Crystal record: Na2Sn5Bi (I4/mmm)

Na2Sn5Bi was derived from CaPb3 (Pm-3m) by replacing Ca by Na, then replacing Pb by Sn, then replacing 16.7% of the Sn by Bi in an ordered pattern.

We optimised the atoms and lattice with plane-wave r2SCAN in VASP, keeping the symmetry. For comparison we relaxed it with PBEsol (VASP) and the machine-learned potential MACE-MPA-0.

Computing times, on virtual CPUs of a shared server
Method | k-points | One run
r2SCAN (VASP) | 8×8×8 | 2 min on 6 CPUs
PBEsol (VASP) | 8×8×8 | 2.6 min on 2 CPUs
MACE-MPA-0 | n/a | under 1 s on 1 CPU
One run is the wall time to compute the 8-atom cell from scratch, at fixed geometry with those k-points, plus any analysis of its bands, orbitals and charges, which differs between methods.

A machine-learned potential finds that this structure, once disturbed, distorts and gains at least 12 meV per atom. The density of states is a broadened average over interpolated bands, and can be 20% or more from the value at the Fermi level itself.

The crystal is tetragonal (I4/mmm). Its primitive cell in POSCAR format:
Na2Sn5Bi
1.0
0 0.0425 -6.7298
4.7286 3.3437 3.3437
4.7286 -3.3437 -3.3437
Na Bi Sn
2 1 5
Direct
0 0 0
0 0.5 0.5
0 0.5 0
0 0 0.5
0.5 0.5 0.5
0.5 0 0
0.5 0.5 0
0.5 0 0.5

Method | Formation energy (eV/atom) | Volume per atom (Å³) | Bulk modulus (GPa) | Density of states within 0.4 eV of E_F (states/eV per atom)
r2SCAN | −0.064 | 26.77 | n/a | 0.41
PBEsol | −0.148 | 26.22 | n/a | 0.43
MACE-MPA-0 | −0.117 | 27.20 | 39 | n/a

It has no band gap in r2SCAN, and the states at the Fermi level are mainly Sn p.

At 0 K, MACE-MPA-0 finds a vibration that is very soft or unstable.